Relaxed structures: TaNb7As3P5

One point defect at a time was put into TaNb7As3P5: P vacancy (site 3 of 3); Nb-on-As antisite (next to 6 Nb); As vacancy (next to 4 Nb and 2 Ta). The perfect cell has 32 atoms. Its lattice was held, and the atoms relaxed.

TaNb7As3P5 (C2), relaxed in r2SCAN+D3(BJ)-ATM:
{"group": "C2", "cell": {"a": 10.652, "b": 11.522, "c": 4.77, "beta": 116.49}, "sites": [["As", "2b", 0, 0.8324, 0.5], ["As", "4c", 0.1239, 0.0829, 0.8706], ["Nb", "2b", 0, 0.2556, 0.5], ["Nb", "4c", 0.1219, 0.4994, 0.8713], ["Nb", "4c", 0.1308, 0.9985, 0.3753], ["Nb", "4c", 0.2477, 0.2507, 0.2543], ["P", "2a", 0, 0.3338, 0], ["P", "4c", 0.1247, 0.5827, 0.3744], ["P", "4c", 0.2489, 0.832, 0.2435], ["Ta", "2a", 0, 0.7467, 0]]}

A neutral P vacancy (site 3 of 3) in TaNb7As3P5 (C2), 32-atom cell, relaxed in r2SCAN:
31
Lattice="-5.3501 5.7835 0.0044 -5.3501 -5.7835 0.0044 -4.2871 0 8.5554" pbc="T T T"
Ta -5.375 -2.861 0.013
P -5.322 1.883 0.004
P -6.928 -0.955 0.529
Nb -1.634 0.015 0.49
Nb -3.205 2.89 1.029
P -8.593 1.982 1.055
As -10.181 -0.957 1.626
Nb -4.877 0.018 1.637
As -6.417 -3.857 2.14
Nb -6.429 2.824 2.136
As -2.686 -0.953 2.621
Nb -8 0.013 2.69
P -4.259 1.948 3.189
Nb -9.629 2.883 3.247
P -5.894 -0.953 3.749
Nb -11.201 0.011 3.8
Ta -7.492 -2.849 4.294
P -7.492 1.93 4.282
Nb -3.789 0.021 4.769
P -9.079 -0.948 4.864
Nb -5.353 2.886 5.311
P -10.729 1.929 5.373
Nb -6.97 0.024 5.832
As -12.332 -0.957 5.895
Nb -8.571 2.829 6.425
As -8.556 -3.805 6.455
As -4.835 -0.971 6.947
Nb -10.159 0.008 6.961
P -6.416 1.914 7.471
Nb -11.727 2.836 7.534
Nb -13.345 0.016 8.078

A neutral P vacancy (site 3 of 3) in TaNb7As3P5 (C2), 32-atom cell, relaxed in PBEsol:
31
Lattice="-5.3293 5.695 0.0085 -5.3293 -5.695 0.0085 -4.2771 0 8.507" pbc="T T T"
Ta -5.345 -2.805 0.015
P -5.307 1.865 0.01
P -6.912 -0.931 0.534
Nb -1.641 0.003 0.48
Nb -3.194 2.844 1.023
P -8.559 1.956 1.065
As -10.149 -0.938 1.62
Nb -4.854 0.008 1.621
As -6.392 -3.799 2.126
Nb -6.405 2.775 2.134
As -2.674 -0.936 2.615
Nb -7.973 0.007 2.677
P -4.244 1.918 3.165
Nb -9.597 2.834 3.241
P -5.872 -0.932 3.731
Nb -11.161 0.006 3.787
Ta -7.464 -2.811 4.268
P -7.468 1.898 4.266
Nb -3.776 0.018 4.744
P -9.052 -0.929 4.835
Nb -5.337 2.836 5.276
P -10.692 1.903 5.356
Nb -6.95 0.012 5.817
As -12.286 -0.94 5.874
As -8.526 -3.742 6.419
Nb -8.54 2.782 6.394
As -4.811 -0.951 6.907
Nb -10.119 0.001 6.934
P -6.39 1.895 7.426
Nb -11.693 2.802 7.501
Nb -13.3 0.014 8.039

A neutral P vacancy (site 3 of 3) in TaNb7As3P5 (C2), 32-atom cell, relaxed in r2SCAN+D3(BJ)-ATM:
31
Lattice="-5.3348 5.761 0.0048 -5.3348 -5.761 0.0048 -4.2756 0 8.529" pbc="T T T"
Ta -5.357 -2.845 0.012
P -5.308 1.877 0.004
P -6.91 -0.95 0.529
Nb -1.635 0.011 0.487
Nb -3.196 2.879 1.026
P -8.569 1.976 1.055
As -10.154 -0.952 1.62
Nb -4.861 0.016 1.629
As -6.398 -3.843 2.131
Nb -6.41 2.812 2.131
As -2.677 -0.95 2.615
Nb -7.979 0.012 2.682
P -4.247 1.939 3.178
Nb -9.603 2.871 3.239
P -5.877 -0.948 3.738
Nb -11.169 0.01 3.789
Ta -7.47 -2.839 4.28
P -7.471 1.922 4.27
P -9.055 -0.945 4.848
Nb -3.777 0.021 4.755
Nb -5.339 2.874 5.294
P -10.699 1.922 5.359
Nb -6.953 0.021 5.818
As -12.296 -0.953 5.879
As -8.532 -3.789 6.435
Nb -8.546 2.818 6.406
As -4.82 -0.966 6.925
Nb -10.126 0.006 6.942
P -6.397 1.908 7.448
Nb -11.698 2.829 7.512
Nb -13.308 0.017 8.054

A neutral Nb-on-As antisite (next to 6 Nb) in TaNb7As3P5 (C2), 32-atom cell, relaxed in r2SCAN:
32
Lattice="-5.3501 5.7835 0.0044 -5.3501 -5.7835 0.0044 -4.2871 0 8.5554" pbc="T T T"
Ta -5.29 -2.811 0.057
Nb -1.499 0.165 0.355
P -6.982 -0.965 0.56
Nb -3.227 2.91 1.046
P -8.555 1.93 1.178
Nb -5.006 0.112 1.633
As -10.208 -0.955 1.657
Nb -2.875 -1.308 1.971
As -6.448 -3.858 2.175
Nb -6.327 2.715 2.219
Nb -8.009 -0.009 2.74
P -4.161 1.922 3.23
Nb -9.659 2.816 3.348
P -5.88 -0.948 3.787
Nb -11.236 -0.006 3.818
Ta -7.475 -2.837 4.329
P -7.486 1.931 4.303
Nb -3.72 -0.021 4.7
P -9.1 -0.94 4.862
Nb -5.341 2.893 5.315
P -10.771 1.916 5.446
As -12.326 -0.963 5.898
Nb -6.972 0.03 5.909
Nb -8.572 2.83 6.41
As -8.566 -3.858 6.45
As -4.779 -0.946 6.881
Nb -10.156 0.024 7.014
P -6.401 2.036 7.448
Nb -11.789 2.925 7.595
P -8.015 -0.874 8.063
Nb -13.341 0.016 8.1
P -9.625 1.97 8.53

A neutral Nb-on-As antisite (next to 6 Nb) in TaNb7As3P5 (C2), 32-atom cell, relaxed in PBEsol:
32
Lattice="-5.3293 5.695 0.0085 -5.3293 -5.695 0.0085 -4.2771 0 8.507" pbc="T T T"
Ta -5.265 -2.77 0.062
Nb -1.486 0.155 0.354
P -6.959 -0.951 0.562
Nb -3.215 2.857 1.039
P -8.52 1.894 1.185
Nb -4.99 0.103 1.628
As -10.161 -0.933 1.655
Nb -2.871 -1.285 1.963
As -6.426 -3.795 2.167
Nb -6.305 2.684 2.21
Nb -7.976 -0.016 2.73
P -4.149 1.901 3.206
Nb -9.627 2.772 3.338
P -5.859 -0.928 3.773
Nb -11.199 -0.013 3.802
Ta -7.45 -2.795 4.31
P -7.459 1.91 4.279
Nb -3.705 -0.025 4.671
P -9.071 -0.917 4.839
Nb -5.321 2.843 5.284
P -10.736 1.887 5.425
As -12.284 -0.95 5.873
Nb -6.95 0.029 5.881
As -8.539 -3.801 6.416
Nb -8.545 2.779 6.378
As -4.763 -0.931 6.835
Nb -10.125 0.017 6.98
P -6.378 2.012 7.407
Nb -11.752 2.88 7.563
P -7.989 -0.845 8.021
Nb -13.296 0.01 8.062
P -9.597 1.945 8.489

A neutral Nb-on-As antisite (next to 6 Nb) in TaNb7As3P5 (C2), 32-atom cell, relaxed in r2SCAN+D3(BJ)-ATM:
32
Lattice="-5.3348 5.761 0.0048 -5.3348 -5.761 0.0048 -4.2756 0 8.529" pbc="T T T"
Ta -5.275 -2.801 0.057
Nb -1.494 0.164 0.354
P -6.962 -0.962 0.559
Nb -3.217 2.898 1.042
P -8.531 1.922 1.176
Nb -4.991 0.111 1.629
As -10.179 -0.951 1.652
Nb -2.866 -1.3 1.969
As -6.43 -3.842 2.169
Nb -6.309 2.705 2.213
Nb -7.987 -0.01 2.732
P -4.148 1.915 3.219
Nb -9.632 2.806 3.338
P -5.863 -0.944 3.775
Nb -11.207 -0.008 3.806
Ta -7.454 -2.825 4.317
P -7.465 1.924 4.29
Nb -3.708 -0.022 4.685
P -9.075 -0.935 4.848
Nb -5.326 2.881 5.298
P -10.742 1.908 5.43
As -12.291 -0.96 5.883
Nb -6.953 0.03 5.892
As -8.543 -3.844 6.431
Nb -8.549 2.819 6.39
As -4.766 -0.943 6.858
Nb -10.128 0.023 6.993
P -6.383 2.03 7.425
Nb -11.757 2.914 7.573
P -7.992 -0.869 8.039
Nb -13.304 0.015 8.076
P -9.598 1.963 8.504

A neutral As vacancy (next to 4 Nb and 2 Ta) in TaNb7As3P5 (C2), 32-atom cell, relaxed in r2SCAN:
{"group": "C2", "cell": {"a": 10.7, "b": 11.567, "c": 9.569, "beta": 116.66}, "sites": [["As", "2b", 0, 0.1682, 0.5], ["As", "4c", 0.1219, 0.9199, 0.9396], ["As", "4c", 0.1234, 0.917, 0.4372], ["Nb", "2a", 0, 0.7447, 0], ["Nb", "2b", 0, 0.744, 0.5], ["Nb", "4c", 0.1222, 0.501, 0.9368], ["Nb", "4c", 0.1226, 0.5006, 0.4376], ["Nb", "4c", 0.1305, 0.0038, 0.1933], ["Nb", "4c", 0.1319, 0.0011, 0.6935], ["Nb", "4c", 0.2475, 0.7487, 0.3702], ["Nb", "4c", 0.2487, 0.7481, 0.8705], ["P", "4c", 0.0004, 0.6666, 0.7512], ["P", "4c", 0.1234, 0.4149, 0.1853], ["P", "4c", 0.1245, 0.4162, 0.6889], ["P", "4c", 0.2453, 0.1681, 0.8794], ["P", "4c", 0.2473, 0.1681, 0.3741], ["Ta", "4c", 0.0001, 0.2525, 0.7509]]}

A neutral As vacancy (next to 4 Nb and 2 Ta) in TaNb7As3P5 (C2), 32-atom cell, relaxed in PBEsol:
{"group": "C2", "cell": {"a": 10.659, "b": 11.39, "c": 9.522, "beta": 116.78}, "sites": [["As", "2b", 0, 0.1691, 0.5], ["As", "4c", 0.1222, 0.9196, 0.9392], ["As", "4c", 0.1231, 0.9179, 0.4366], ["Nb", "2a", 0, 0.7444, 0], ["Nb", "2b", 0, 0.7443, 0.5], ["Nb", "4c", 0.1222, 0.5004, 0.937], ["Nb", "4c", 0.1223, 0.5001, 0.4377], ["Nb", "4c", 0.1301, 0.0041, 0.1921], ["Nb", "4c", 0.1319, 0.0008, 0.6931], ["Nb", "4c", 0.2471, 0.7486, 0.37], ["Nb", "4c", 0.2498, 0.7476, 0.8709], ["P", "4c", 0.0011, 0.6669, 0.7512], ["P", "4c", 0.1236, 0.4156, 0.1859], ["P", "4c", 0.125, 0.4164, 0.6894], ["P", "4c", 0.2466, 0.1683, 0.8794], ["P", "4c", 0.2481, 0.1686, 0.3754], ["Ta", "4c", 0.0002, 0.2513, 0.7526]]}

A neutral As vacancy (next to 4 Nb and 2 Ta) in TaNb7As3P5 (C2), 32-atom cell, relaxed in r2SCAN+D3(BJ)-ATM:
{"group": "C2", "cell": {"a": 10.67, "b": 11.522, "c": 9.541, "beta": 116.68}, "sites": [["As", "2b", 0, 0.1683, 0.5], ["As", "4c", 0.122, 0.9198, 0.9396], ["As", "4c", 0.1234, 0.9171, 0.437], ["Nb", "2a", 0, 0.7446, 0], ["Nb", "2b", 0, 0.7441, 0.5], ["Nb", "4c", 0.1222, 0.5009, 0.9368], ["Nb", "4c", 0.1225, 0.5005, 0.4376], ["Nb", "4c", 0.1302, 0.0041, 0.1928], ["Nb", "4c", 0.1319, 0.0011, 0.6934], ["Nb", "4c", 0.2475, 0.7487, 0.3701], ["Nb", "4c", 0.2492, 0.7479, 0.8707], ["P", "4c", 0.0006, 0.6667, 0.7512], ["P", "4c", 0.1233, 0.415, 0.1853], ["P", "4c", 0.1246, 0.4162, 0.689], ["P", "4c", 0.2455, 0.1681, 0.8794], ["P", "4c", 0.2474, 0.1682, 0.3744], ["Ta", "4c", 0.0001, 0.2523, 0.7514]]}
